AlB3N2P2 (P-6m2)

The starting structure is that of BN (P-6m2), with 1/2 of the N replaced by P and 1/4 of the B replaced by Al in one ordered arrangement.

Quantum ESPRESSO relaxed the cell in rev-vdW-DF2, with PseudoDojo 0.4.1 norm-conserving PBE pseudopotentials, cutoffs of 80 Ry for the orbitals and 320 Ry for the density, and Gaussian smearing of 0.02 eV. That geometry also served for the hybrid HSE03 (VASP) and r2SCAN+rVV10 (VASP).

Computing times, on virtual CPUs of a shared server
Method | k-points | One run
rev-vdW-DF2 (Quantum ESPRESSO) | 9×9×2 | 3.1 min on 4 CPUs
r2SCAN+rVV10 (VASP) | 9×9×2 | not given
HSE03 (VASP) | 5×5×1 | not given
One run is the wall time to compute the 8-atom cell from scratch, at fixed geometry with those k-points, plus any analysis of its bands, orbitals and charges, which differs between methods.

A machine-learned potential finds that this structure, once disturbed, distorts and gains at least 249 meV per atom. The formation energy's elemental references include orthorhombic P.

The crystal is hexagonal (P-6m2). Its primitive cell in fractional coordinates:
a, b, c = 3.064, 3.064, 13.24 Å; α, β, γ = 90°, 90°, 120°
B 0.6667 0.3333 0.753
B 0 0 0
B 0.6667 0.3333 0.247
N 0.3333 0.6667 0
N 0.3333 0.6667 0.5
Al 0 0 0.5
P 0 0 0.7584
P 0 0 0.2416

Property | Method and value
Band gap (eV) | rev-vdW-DF2 gives 0.67, HSE03 gives 0.96, r2SCAN+rVV10 gives 0.82
Formation energy (eV/atom) | rev-vdW-DF2 gives −0.126
Volume per atom (Å³) | rev-vdW-DF2 gives 13.45
Harmonic-mean electron mass (m_e) | r2SCAN+rVV10 gives 0.323

In rev-vdW-DF2 the gap is direct; the valence edge is mainly P p; the conduction edge is mainly B p. The tight-binding model GFN1-xTB disagrees on the band gap, giving 0.10 eV.

At 0 K, local-orbital LDA in the program CP2K finds no imaginary vibration at the zone centre.